Relaxed structures: CoNi3Si8

One point defect at a time was put into CoNi3Si8: Co-on-Ni antisite; Si interstitial. The perfect cell has 24 atoms. Its lattice was held, and the atoms relaxed.

A neutral Co-on-Ni antisite in CoNi3Si8 (Pm-3m), 24-atom cell, relaxed in PBE (VASP):
{"group": "I4/mmm", "cell": {"a": 7.647, "c": 10.815}, "sites": [["Co", "2a", 0, 0, 0], ["Co", "4c", 0, 0.5, 0], ["Ni", "2b", 0, 0, 0.5], ["Ni", "8f", 0.25, 0.25, 0.25], ["Si", "16n", 0, 0.2491, 0.1224], ["Si", "16n", 0, 0.2532, 0.3756]]}

A neutral Si interstitial in CoNi3Si8 (Pm-3m), 24-atom cell, relaxed in PBE (VASP):
25
Lattice="3.8235 -6.6225 0 -3.8235 -2.2075 6.2438 -3.8235 2.2075 -6.2438" pbc="T T T"
Co 0.02 -4.404 -6.175
Si -1.957 -1.13 -3.878
Si -0.12 -4.484 -3.826
Ni -0.093 -2.216 -3.069
Ni -1.966 1.027 -3.069
Co -3.778 -2.181 -3.033
Si -1.963 -3.341 -2.322
Si -3.875 -0.03 -2.322
Si -1.964 -5.549 -1.101
Si 1.875 -5.605 -0.765
Si -3.86 -2.229 -0.765
Si -0.093 -2.196 -0.765
Ni 1.802 -3.375 -0.151
Ni -0.089 -6.63 0.044
Ni -1.963 -3.385 0.044
Si -1.946 -1.124 0.697
Si -4.06 -4.342 0.779
Si -5.791 -1.345 0.779
Si 0.065 -4.377 0.863
Si -2.037 -5.591 1.198
Si -0.058 -6.596 2.405
Si -1.918 -3.375 2.405
Ni -2.031 -1.173 2.963
Si -1.926 -5.527 3.792
Si -3.899 -2.251 3.946
